Hexagonal Co2PtNiAs2 from first principles

The starting structure is that of CoNiAs (P-62m), with half of the Ni replaced by Pt in one ordered arrangement.

How was it computed?
Structure relaxed by PBE in the program VASP. Also run on that structure: r2SCAN (VASP). Relaxed separately: the machine-learned potential PET-OMat-S.

Computing times, on virtual CPUs of a shared server
Method | k-points | One run
PBE (VASP) | 6×6×5 | 2 min on 4 CPUs
r2SCAN (VASP) | 6×6×5 | 4.7 min on 8 CPUs
PET-OMat-S | n/a | under 1 s on 1 CPU
One run is the wall time to compute the 18-atom cell from scratch, at fixed geometry with those k-points, plus any analysis of its bands, orbitals and charges, which differs between methods.

A machine-learned potential finds that this structure, once disturbed, distorts and gains at least 53 meV per atom. The density of states is a broadened average over interpolated bands, and can be 20% or more from the value at the Fermi level itself. The orbitals' densities at the program's own Fermi level add up to more than the PBE density of states. Two such values in three are over 10% too low, and some by half. The properties listed below are for a state with no moment on Co or Ni.

Where are the atoms?
The crystal is hexagonal (P-62m). Its primitive cell in POSCAR format:
Co2PtNiAs2
1.0
6.5075 0 0
-3.2538 5.6357 0
0 0 6.5309
Co Ni As Pt
6 3 6 3
Direct
0.3735 0.3735 0.2234
0.6265 0 0.2234
0 0.6265 0.2234
0.3735 0.3735 0.7766
0.6265 0 0.7766
0 0.6265 0.7766
0.7087 0.7087 0
0.2913 0 0
0 0.2913 0
0.6667 0.3333 0
0.3333 0.6667 0
0 0 0.2199
0.6667 0.3333 0.5
0.3333 0.6667 0.5
0 0 0.7801
0.7247 0.7247 0.5
0.2753 0 0.5
0 0.2753 0.5

What is known of its stability?
At 0 K, PET-OMat-S finds it unstable against strain.

What does the calculation predict?
Property | Method and value
Formation energy (eV/atom) | PBE gives −0.063, PET-OMat-S gives −0.058
Volume per atom (Å³) | PBE gives 13.31, PET-OMat-S gives 13.34
Density of states within 0.4 eV of E_F (states/eV per atom) | PBE gives 0.72, r2SCAN gives 0.62

It has no band gap in PBE, and the states at the Fermi level are mainly Co d.